Computed properties of Cr6CuPt (P-4m2)

Cr6CuPt was built from Cr3Pt (Pm-3n) by making a 2 + 2 superlattice of Pt and Cu (001) planes.

Method
Structure relaxed by PBEsol in our DFT code. Relaxed separately: the machine-learned potential SevenNet-0.

Computing times, on virtual CPUs of a shared Intel Xeon server
Method | k-points | One run
PBEsol (our DFT code) | 7×7×3 | 2.3 min on 2 CPUs
SevenNet-0 | n/a | under 1 s on 1 CPU
One run is the wall time to compute the 16-atom cell from scratch, at fixed geometry with those k-points, plus any analysis of its bands, orbitals and charges, which differs between methods.

The density of states is a broadened average over interpolated bands, and can be 20% or more from the value at the Fermi level itself. The spins were started parallel, and another order may lie lower.

Properties
Property | PBEsol | SevenNet-0
Formation energy (eV/atom) | 0.092 | 0.005
Spin moment per atom (μB) | 0.06 | n/a
Volume per atom (Å³) | 11.80 | 12.14
Bulk modulus (GPa) | n/a | 252
Density of states within 0.4 eV of E_F (states/eV per atom) | 1.14 | n/a

It has no band gap in PBEsol, and the states at the Fermi level are mainly Cr d. OFR2 in the program VASP has no result, as it failed a test of convergence. The hybrid HSE06 in our DFT code has no result, as its electronic state failed the program's own checks.

Stability
At 0 K, SevenNet-0 finds no imaginary vibration in a supercell of 64 atoms. In PBEsol it is unstable against its elements.

Structure
The crystal is tetragonal (P-4m2). Its primitive cell in POSCAR format:
Cr6CuPt
1.0
4.5483 0 0
0 4.5483 0
0 0 9.1237
Cr Cu Pt
12 2 2
Direct
0.7374 0 0.2464
0.7634 0 0.7583
0.2626 0 0.2464
0.2366 0 0.7583
0.5 0.2374 0.0036
0.5 0.2634 0.4917
0.5 0.7626 0.0036
0.5 0.7366 0.4917
0 0.5 0.3672
0 0.5 0.8828
0 0.5 0.125
0 0.5 0.625
0 0 0.0051
0.5 0.5 0.2449
0 0 0.4992
0.5 0.5 0.7508